Relaxed structures: C32H26N2O4

In C32H26N2O4, every N atom was replaced by P, As or Sb. Each began in the structure of C32H26N2O4, and the atoms and the lattice relaxed within its symmetry.

C32H26N2O4 (P-1), relaxed in rVV10 (our DFT code):
{"group": "P-1", "cell": {"a": 4.478, "b": 8.981, "c": 14.218, "alpha": 77.2, "beta": 87.47, "gamma": 82.56}, "sites": [["C", "2i", 0.0319, 0.5329, 0.5939], ["C", "2i", 0.0717, 0.0885, 0.0924], ["C", "2i", 0.0719, 0.5628, 0.6849], ["C", "2i", 0.0802, 0.0337, 0.8353], ["C", "2i", 0.1422, 0.2231, 0.1341], ["C", "2i", 0.1486, 0.9059, 0.3274], ["C", "2i", 0.1922, 0.3726, 0.4732], ["C", "2i", 0.2177, 0.4073, 0.5659], ["C", "2i", 0.2839, 0.4718, 0.7491], ["C", "2i", 0.2856, 0.3448, 0.0594], ["C", "2i", 0.3103, 0.7451, 0.2076], ["C", "2i", 0.3737, 0.8086, 0.395], ["C", "2i", 0.386, 0.2504, 0.4494], ["C", "2i", 0.3989, 0.8381, 0.4861], ["C", "2i", 0.4361, 0.3149, 0.632], ["C", "2i", 0.4657, 0.3485, 0.7236], ["H", "2i", 0.0624, 0.3405, 0.2933], ["H", "2i", 0.0706, 0.7253, 0.8379], ["H", "2i", 0.0793, 0.8662, 0.9691], ["H", "2i", 0.1454, 0.3828, 0.995], ["H", "2i", 0.1716, 0.1117, 0.8728], ["H", "2i", 0.2475, 0.9294, 0.5083], ["H", "2i", 0.2606, 0.9795, 0.7949], ["H", "2i", 0.2786, 0.033, 0.0632], ["H", "2i", 0.2907, 0.1805, 0.1968], ["H", "2i", 0.3096, 0.4954, 0.8201], ["H", "2i", 0.3106, 0.4469, 0.0877], ["H", "2i", 0.3738, 0.2214, 0.3795], ["H", "2i", 0.4917, 0.701, 0.9645], ["N", "2i", 0.134, 0.8695, 0.2365], ["O", "2i", 0.02, 0.9849, 0.6519], ["O", "2i", 0.2746, 0.7184, 0.1275]]}

C32H26N2O4 (P-1), relaxed in PBEsol+D3(BJ) (SIESTA):
{"group": "P-1", "cell": {"a": 4.397, "b": 8.854, "c": 13.999, "alpha": 76.63, "beta": 86.27, "gamma": 84.1}, "sites": [["C", "2i", 0.0353, 0.5349, 0.5951], ["C", "2i", 0.0644, 0.0876, 0.0917], ["C", "2i", 0.0788, 0.5677, 0.6875], ["C", "2i", 0.0946, 0.0393, 0.8341], ["C", "2i", 0.1339, 0.9026, 0.3291], ["C", "2i", 0.138, 0.2226, 0.1354], ["C", "2i", 0.193, 0.3719, 0.4715], ["C", "2i", 0.2222, 0.4086, 0.5655], ["C", "2i", 0.2855, 0.3508, 0.0594], ["C", "2i", 0.2953, 0.7413, 0.2067], ["C", "2i", 0.2955, 0.4769, 0.7521], ["C", "2i", 0.3622, 0.8069, 0.3968], ["C", "2i", 0.3892, 0.8388, 0.4896], ["C", "2i", 0.3896, 0.2489, 0.4458], ["C", "2i", 0.4453, 0.3174, 0.6313], ["C", "2i", 0.4785, 0.3524, 0.7245], ["H", "2i", 0.0588, 0.3321, 0.2899], ["H", "2i", 0.084, 0.7289, 0.8332], ["H", "2i", 0.0884, 0.8646, 0.9721], ["H", "2i", 0.1415, 0.3891, 0.9929], ["H", "2i", 0.1886, 0.1213, 0.8728], ["H", "2i", 0.2308, 0.931, 0.5144], ["H", "2i", 0.2793, 0.0325, 0.0601], ["H", "2i", 0.2817, 0.9863, 0.7901], ["H", "2i", 0.2907, 0.1777, 0.1999], ["H", "2i", 0.3081, 0.457, 0.0891], ["H", "2i", 0.3255, 0.5012, 0.8258], ["H", "2i", 0.3747, 0.2183, 0.3734], ["H", "2i", 0.4819, 0.6914, 0.9677], ["N", "2i", 0.1188, 0.8652, 0.2371], ["O", "2i", 0.0367, 0.9873, 0.6499], ["O", "2i", 0.2591, 0.7149, 0.1247]]}

C32H26P2O4 (P-1), relaxed in vdW-DF3-opt2 (Quantum ESPRESSO):
{"group": "P-1", "cell": {"a": 5.068, "b": 8.934, "c": 14.028, "alpha": 72.08, "beta": 85.97, "gamma": 77.84}, "sites": [["C", "2i", 0.032, 0.1212, 0.4077], ["C", "2i", 0.0654, 0.2397, 0.3183], ["C", "2i", 0.0956, 0.2287, 0.9281], ["C", "2i", 0.0988, 0.8304, 0.1241], ["C", "2i", 0.1298, 0.2492, 0.6677], ["C", "2i", 0.1634, 0.3888, 0.8654], ["C", "2i", 0.1968, 0.8522, 0.5256], ["C", "2i", 0.2262, 0.9735, 0.4334], ["C", "2i", 0.2706, 0.2111, 0.2512], ["C", "2i", 0.3177, 0.4615, 0.9232], ["C", "2i", 0.3528, 0.9553, 0.8097], ["C", "2i", 0.3616, 0.203, 0.6047], ["C", "2i", 0.3916, 0.7101, 0.5507], ["C", "2i", 0.3929, 0.3164, 0.5131], ["C", "2i", 0.4486, 0.9466, 0.3666], ["C", "2i", 0.458, 0.0672, 0.2725], ["H", "2i", 0.004, 0.7576, 0.001], ["H", "2i", 0.0288, 0.5277, 0.1631], ["H", "2i", 0.0706, 0.643, 0.7006], ["H", "2i", 0.1874, 0.9266, 0.0704], ["H", "2i", 0.2066, 0.4757, 0.9916], ["H", "2i", 0.242, 0.4284, 0.4908], ["H", "2i", 0.2718, 0.7323, 0.1567], ["H", "2i", 0.2809, 0.3741, 0.7979], ["H", "2i", 0.2828, 0.137, 0.9506], ["H", "2i", 0.2858, 0.3008, 0.1783], ["H", "2i", 0.3504, 0.5818, 0.8776], ["H", "2i", 0.3795, 0.6155, 0.6214], ["H", "2i", 0.4845, 0.6163, 0.0516], ["O", "2i", 0.0089, 0.6129, 0.3531], ["O", "2i", 0.4009, 0.8758, 0.8984], ["P", "2i", 0.0318, 0.0897, 0.772]]}

C32H26P2O4 (P-1), relaxed in r2SCAN+D3(BJ) (our DFT code):
{"group": "P-1", "cell": {"a": 5.118, "b": 8.982, "c": 14.109, "alpha": 71.81, "beta": 85.23, "gamma": 77.37}, "sites": [["C", "2i", 0.0318, 0.1197, 0.4078], ["C", "2i", 0.065, 0.2369, 0.3187], ["C", "2i", 0.0887, 0.8278, 0.1241], ["C", "2i", 0.101, 0.2297, 0.9284], ["C", "2i", 0.1406, 0.2518, 0.6684], ["C", "2i", 0.1665, 0.39, 0.8674], ["C", "2i", 0.1945, 0.8528, 0.5252], ["C", "2i", 0.2233, 0.9726, 0.4332], ["C", "2i", 0.2683, 0.2077, 0.2519], ["C", "2i", 0.319, 0.4589, 0.9258], ["C", "2i", 0.357, 0.9575, 0.8089], ["C", "2i", 0.3694, 0.2041, 0.6052], ["C", "2i", 0.387, 0.7115, 0.55], ["C", "2i", 0.4, 0.3157, 0.5138], ["C", "2i", 0.443, 0.9448, 0.3663], ["C", "2i", 0.4533, 0.0646, 0.2728], ["H", "2i", 0.0016, 0.2412, 0.9983], ["H", "2i", 0.0218, 0.527, 0.1591], ["H", "2i", 0.0682, 0.6475, 0.7001], ["H", "2i", 0.1755, 0.9227, 0.0714], ["H", "2i", 0.2098, 0.4701, 0.9938], ["H", "2i", 0.2517, 0.426, 0.4921], ["H", "2i", 0.258, 0.731, 0.1555], ["H", "2i", 0.2808, 0.3779, 0.8002], ["H", "2i", 0.2843, 0.2957, 0.1802], ["H", "2i", 0.2848, 0.1395, 0.9493], ["H", "2i", 0.3507, 0.5777, 0.8823], ["H", "2i", 0.3749, 0.6191, 0.6199], ["H", "2i", 0.4871, 0.6184, 0.0508], ["O", "2i", 0.0069, 0.3888, 0.6478], ["O", "2i", 0.4003, 0.877, 0.8962], ["P", "2i", 0.0429, 0.0947, 0.7725]]}

C32H26P2O4 (P-1), relaxed in HSE06+D3(BJ) (our DFT code):
{"group": "P-1", "cell": {"a": 5.176, "b": 9.024, "c": 14.121, "alpha": 71.91, "beta": 84.88, "gamma": 77.1}, "sites": [["C", "2i", 0.033, 0.1181, 0.408], ["C", "2i", 0.0671, 0.2334, 0.3195], ["C", "2i", 0.0846, 0.8249, 0.1278], ["C", "2i", 0.1025, 0.2302, 0.9251], ["C", "2i", 0.1447, 0.2521, 0.6661], ["C", "2i", 0.1692, 0.3893, 0.866], ["C", "2i", 0.1931, 0.854, 0.5256], ["C", "2i", 0.2226, 0.972, 0.4337], ["C", "2i", 0.2713, 0.2042, 0.2533], ["C", "2i", 0.3195, 0.4554, 0.9251], ["C", "2i", 0.3517, 0.9589, 0.8058], ["C", "2i", 0.3735, 0.2041, 0.6036], ["C", "2i", 0.3833, 0.7143, 0.5509], ["C", "2i", 0.4045, 0.3138, 0.5126], ["C", "2i", 0.4411, 0.9437, 0.3675], ["C", "2i", 0.4541, 0.0624, 0.2746], ["H", "2i", 0.0042, 0.2406, 0.9954], ["H", "2i", 0.0163, 0.5267, 0.1597], ["H", "2i", 0.0656, 0.6516, 0.6996], ["H", "2i", 0.1724, 0.9185, 0.0754], ["H", "2i", 0.2097, 0.4675, 0.9927], ["H", "2i", 0.2511, 0.7278, 0.1588], ["H", "2i", 0.2576, 0.4235, 0.4906], ["H", "2i", 0.2829, 0.3784, 0.7985], ["H", "2i", 0.2834, 0.1394, 0.9455], ["H", "2i", 0.2891, 0.2921, 0.1821], ["H", "2i", 0.3539, 0.573, 0.8821], ["H", "2i", 0.3706, 0.6232, 0.6208], ["H", "2i", 0.4903, 0.6232, 0.0512], ["O", "2i", 0.0142, 0.3878, 0.6457], ["O", "2i", 0.3885, 0.8777, 0.8923], ["P", "2i", 0.0412, 0.0965, 0.7688]]}

C32H26P2O4 (P-1), relaxed in PBEsol+D3(BJ) (SIESTA):
{"group": "P-1", "cell": {"a": 5.025, "b": 8.836, "c": 13.928, "alpha": 72.4, "beta": 86.86, "gamma": 78.41}, "sites": [["C", "2i", 0.0318, 0.1236, 0.4069], ["C", "2i", 0.0637, 0.2453, 0.3162], ["C", "2i", 0.0888, 0.2276, 0.9279], ["C", "2i", 0.1103, 0.8336, 0.1244], ["C", "2i", 0.1154, 0.2489, 0.6668], ["C", "2i", 0.1588, 0.3884, 0.8634], ["C", "2i", 0.2006, 0.8507, 0.5269], ["C", "2i", 0.2304, 0.9744, 0.4338], ["C", "2i", 0.2733, 0.2169, 0.2488], ["C", "2i", 0.3165, 0.4642, 0.9212], ["C", "2i", 0.3409, 0.9517, 0.8103], ["C", "2i", 0.3493, 0.2031, 0.6032], ["C", "2i", 0.3797, 0.3198, 0.5104], ["C", "2i", 0.3996, 0.7063, 0.5535], ["C", "2i", 0.4566, 0.9482, 0.3673], ["C", "2i", 0.4656, 0.0707, 0.2718], ["H", "2i", 0.0114, 0.757, 0], ["H", "2i", 0.0378, 0.5269, 0.1673], ["H", "2i", 0.0768, 0.6345, 0.7033], ["H", "2i", 0.1976, 0.9335, 0.0693], ["H", "2i", 0.2008, 0.4834, 0.9894], ["H", "2i", 0.2234, 0.4342, 0.4865], ["H", "2i", 0.2773, 0.3706, 0.795], ["H", "2i", 0.28, 0.1333, 0.9516], ["H", "2i", 0.2892, 0.3078, 0.1736], ["H", "2i", 0.2897, 0.7342, 0.1571], ["H", "2i", 0.3554, 0.5858, 0.8739], ["H", "2i", 0.3871, 0.609, 0.6257], ["H", "2i", 0.4835, 0.6168, 0.05], ["O", "2i", 0.0261, 0.6113, 0.3548], ["O", "2i", 0.388, 0.8692, 0.9003], ["P", "2i", 0.0181, 0.0874, 0.7711]]}
